Relaxed structures: KI

The outermost plane of K on both faces of a (001) film of KI was replaced by Na, Rb or Cs. The film has 6 atoms in its cell. They relaxed, at the in-plane lattice that an earlier step gave it.

A (001) film of KI, about 11 Å thick, relaxed in PBE (VASP):
6
Lattice="5.0822 0 0 0 5.0822 0 0 0 20.1873" pbc="T T F"
I 0 0 6.471
K 2.541 2.541 6.568
K 0 0 10.094
I 2.541 2.541 10.094
K 2.541 2.541 13.619
I 0 0 13.717

A (001) film of KI, about 11 Å thick, with Na for the outermost K, relaxed in PBE (VASP):
6
Lattice="5.0822 0 0 0 5.0822 0 0 0 20.2459" pbc="T T F"
I 0 0 6.655
Na 2.541 2.541 6.935
K 0 0 10.123
I 2.541 2.541 10.123
Na 2.541 2.541 13.311
I 0 0 13.591

A (001) film of KI, about 11 Å thick, with Rb for the outermost K, relaxed in PBE (VASP):
6
Lattice="5.0822 0 0 0 5.0822 0 0 0 20.2459" pbc="T T F"
I 0 0 6.441
Rb 2.541 2.541 6.456
K 0 0 10.123
I 2.541 2.541 10.123
I 0 0 13.805
Rb 2.541 2.541 13.789

A (001) film of KI, about 11 Å thick, with Cs for the outermost K, relaxed in PBE (VASP):
6
Lattice="5.0822 0 0 0 5.0822 0 0 0 20.2459" pbc="T T F"
Cs 2.541 2.541 6.251
I 0 0 6.454
K 0 0 10.123
I 2.541 2.541 10.123
I 0 0 13.791
Cs 2.541 2.541 13.995
